Relaxed structures: Ag2PdAl

In Ag2PdAl at 2.5 GPa, every Pd atom was replaced by Co, Ni or Au. Each began in the structure of Ag2PdAl, and the atoms and the lattice relaxed at 2.5 GPa within its symmetry.

Ag2PdAl (P3m1), at 2.5 GPa, relaxed in BLYP (SIESTA):
{"group": "P3m1", "cell": {"a": 3.036, "c": 8.776}, "sites": [["Ag", "1a", 0, 0, 0.232], ["Ag", "1b", "1/3", "2/3", 0.5072], ["Al", "1b", "1/3", "2/3", 0.9838], ["Pd", "1a", 0, 0, 0.777]]}

Ag2CoAl (P3m1), at 2.5 GPa, spin-polarized, relaxed in BLYP (SIESTA):
{"group": "P3m1", "cell": {"a": 2.91, "c": 8.777}, "sites": [["Ag", "1a", 0, 0, 0.234], ["Ag", "1b", "1/3", "2/3", 0.5205], ["Al", "1b", "1/3", "2/3", 0.972], ["Co", "1a", 0, 0, 0.7735]]}

Ag2NiAl (P3m1), at 2.5 GPa, relaxed in r2SCAN (VASP):
{"group": "P3m1", "cell": {"a": 2.821, "c": 8.508}, "sites": [["Ag", "1a", 0, 0, 0.2356], ["Ag", "1b", "1/3", "2/3", 0.5193], ["Al", "1b", "1/3", "2/3", 0.9747], ["Ni", "1a", 0, 0, 0.7703]]}

Ag2NiAl (P3m1), at 2.5 GPa, relaxed in PBEsol (GPAW):
{"group": "P3m1", "cell": {"a": 2.807, "c": 8.444}, "sites": [["Ag", "1a", 0, 0, 0.2367], ["Ag", "1b", "1/3", "2/3", 0.5183], ["Al", "1b", "1/3", "2/3", 0.9761], ["Ni", "1a", 0, 0, 0.7688]]}

Ag2NiAl (P3m1), at 2.5 GPa, relaxed in BLYP (SIESTA):
{"group": "P3m1", "cell": {"a": 2.943, "c": 8.633}, "sites": [["Ag", "1a", 0, 0, 0.2332], ["Ag", "1b", "1/3", "2/3", 0.5215], ["Al", "1b", "1/3", "2/3", 0.9712], ["Ni", "1a", 0, 0, 0.7741]]}

Ag2AuAl (P3m1), at 2.5 GPa, relaxed in r2SCAN (VASP):
{"group": "P3m1", "cell": {"a": 2.917, "c": 8.961}, "sites": [["Ag", "1a", 0, 0, 0.2361], ["Ag", "1b", "1/3", "2/3", 0.4991], ["Al", "1b", "1/3", "2/3", 0.9974], ["Au", "1a", 0, 0, 0.7673]]}

Ag2AuAl (P3m1), at 2.5 GPa, relaxed in PBEsol (GPAW):
{"group": "P3m1", "cell": {"a": 2.901, "c": 8.89}, "sites": [["Ag", "1a", 0, 0, 0.2373], ["Ag", "1b", "1/3", "2/3", 0.4984], ["Al", "1b", "1/3", "2/3", 0.999], ["Au", "1a", 0, 0, 0.7653]]}

Ag2AuAl (P3m1), at 2.5 GPa, relaxed in BLYP (SIESTA):
{"group": "P3m1", "cell": {"a": 3.053, "c": 9.101}, "sites": [["Ag", "1a", 0, 0, 0.2341], ["Ag", "1b", "1/3", "2/3", 0.4996], ["Al", "1b", "1/3", "2/3", 0.9963], ["Au", "1a", 0, 0, 0.7699]]}
